Relaxed structures: In5Ga3Sb8

One point defect at a time was put into In5Ga3Sb8: Ga-on-In antisite (site 4 of 5); Sb vacancy (site 8 of 8). The perfect cell has 32 atoms. Its lattice was held, and the atoms relaxed.

A neutral Ga-on-In antisite (site 4 of 5) in In5Ga3Sb8 (P1), 32-atom cell, relaxed in r2SCAN:
32
Lattice="7.514 -2.2611 0.0009 -0.0015 -9.0495 0.0011 2.732 4.5271 -15.4382" pbc="T T T"
Sb 3.336 -2.26 -13.876
Sb 3.363 2.265 -13.84
In 6.151 -2.234 -13.517
In 6.167 2.239 -13.489
Sb 6.96 -4.513 -12.069
Sb 6.946 -0.008 -11.993
Ga 2.048 -2.256 -11.505
Ga 2.045 2.26 -11.487
Sb 2.651 -4.519 -10.107
Sb 2.654 -0.003 -10.094
In 5.47 -4.519 -9.676
In 5.462 -0.001 -9.597
Sb 6.257 -6.762 -8.166
Sb 6.246 -2.284 -8.151
Ga 1.375 -4.516 -7.715
Ga 1.366 -0.006 -7.711
Sb 1.974 -6.786 -6.328
Sb 1.965 -2.262 -6.3
In 4.768 -6.761 -5.776
In 4.774 -2.282 -5.747
Sb 5.593 -9.034 -4.34
Sb 5.524 -4.536 -4.219
Ga 0.718 -6.77 -3.934
Ga 8.197 -4.538 -3.907
Sb 1.3 0.002 -2.57
Sb 1.425 -4.526 -2.544
In 4.065 -9.048 -1.984
Ga 4.062 -4.527 -1.991
Sb 4.723 -6.689 -0.575
Sb 4.696 -2.361 -0.567
In 7.513 -6.764 -0.03
In 7.478 -2.281 -0.02

A neutral Ga-on-In antisite (site 4 of 5) in In5Ga3Sb8 (P1), 32-atom cell, relaxed in PBEsol:
32
Lattice="7.4751 -2.2502 0 -0.0032 -9.0116 0.0003 2.7203 4.5073 -15.3472" pbc="T T T"
Sb 3.318 -2.251 -13.798
Sb 3.348 2.254 -13.761
In 6.118 -2.224 -13.439
In 6.137 2.23 -13.408
Sb 6.925 -4.493 -12.002
Sb 6.909 -0.009 -11.922
Ga 2.041 -2.246 -11.436
Ga 2.038 2.249 -11.419
Sb 2.637 -4.501 -10.05
Sb 2.643 -0.003 -10.036
In 5.44 -4.5 -9.622
In 5.434 -0.001 -9.537
Sb 6.225 -6.732 -8.121
Sb 6.214 -2.277 -8.104
Ga 1.371 -4.496 -7.668
Ga 1.362 -0.007 -7.664
Sb 1.962 -6.758 -6.292
Sb 1.956 -2.253 -6.263
In 4.74 -6.731 -5.744
In 4.747 -2.273 -5.713
Sb 5.562 -8.995 -4.318
Sb 5.495 -4.517 -4.196
Ga 0.714 -6.741 -3.908
Ga 8.155 -4.518 -3.884
Sb 1.293 0.002 -2.554
Sb 1.415 -4.507 -2.53
In 4.043 -9.01 -1.971
Ga 4.038 -4.507 -1.979
Sb 4.7 -6.662 -0.573
Sb 4.674 -2.35 -0.563
In 7.474 -6.734 -0.032
In 7.441 -2.27 -0.021

A neutral Sb vacancy (site 8 of 8) in In5Ga3Sb8 (P1), 32-atom cell, relaxed in r2SCAN:
31
Lattice="7.514 -2.2611 0.0009 -0.0015 -9.0495 0.0011 2.732 4.5271 -15.4382" pbc="T T T"
In 2.834 -4.535 -15.4
Sb 3.474 -2.264 -13.796
Sb 3.539 2.238 -13.827
In 6.299 -2.378 -13.336
In 6.34 2.386 -13.33
Sb 7.11 -0.001 -11.979
Sb 6.908 -4.511 -11.551
Ga 2.051 -2.098 -11.523
Ga 2.214 2.173 -11.496
In 2.406 -4.497 -10.116
Sb 2.855 -0.009 -10.035
In 5.704 -0.012 -9.501
Sb 6.307 -6.469 -8.38
Sb 6.305 -2.598 -8.401
Ga 8.873 -2.289 -7.757
Ga 8.815 -6.736 -7.554
Sb 2.039 -6.799 -6.364
Sb 2.109 -2.231 -6.305
In 4.895 -6.755 -5.912
In 4.951 -2.301 -5.934
Sb 5.671 -9.049 -4.444
Sb 5.654 -4.53 -4.337
Ga 0.777 -6.793 -3.96
Ga 0.773 -2.258 -3.939
Sb 1.398 -4.531 -2.589
Sb 1.392 0.003 -2.556
In 4.179 -9.049 -2.029
In 4.152 -4.531 -1.929
Sb 4.84 -6.817 -0.432
Sb 4.839 -2.237 -0.449
In 0.122 -4.542 -0.005

A neutral Sb vacancy (site 8 of 8) in In5Ga3Sb8 (P1), 32-atom cell, relaxed in PBEsol:
31
Lattice="7.4751 -2.2502 0 -0.0032 -9.0116 0.0003 2.7203 4.5073 -15.3472" pbc="T T T"
In 2.823 -4.518 -15.306
Sb 3.457 -2.259 -13.703
Sb 3.532 2.226 -13.746
In 6.27 -2.395 -13.228
In 6.317 2.395 -13.232
Sb 7.077 -0.001 -11.905
Sb 6.852 -4.498 -11.391
Ga 2.041 -2.085 -11.437
Ga 2.214 2.162 -11.424
In 2.393 -4.481 -10.056
Sb 2.86 -0.007 -9.965
In 5.695 -0.01 -9.425
Sb 6.269 -6.386 -8.381
Sb 6.266 -2.644 -8.401
Ga 8.818 -2.281 -7.721
Ga 8.762 -6.692 -7.519
Sb 2.017 -6.767 -6.345
Sb 2.104 -2.214 -6.272
In 4.866 -6.716 -5.914
In 4.935 -2.3 -5.926
Sb 5.636 -9.007 -4.45
Sb 5.615 -4.514 -4.314
Ga 0.772 -6.764 -3.945
Ga 0.767 -2.249 -3.918
Sb 1.388 -4.514 -2.575
Sb 1.379 0.005 -2.541
In 4.158 -9.007 -2.036
In 4.128 -4.514 -1.902
Sb 4.811 -6.798 -0.414
Sb 4.813 -2.217 -0.441
In 0.126 -4.528 -0.003
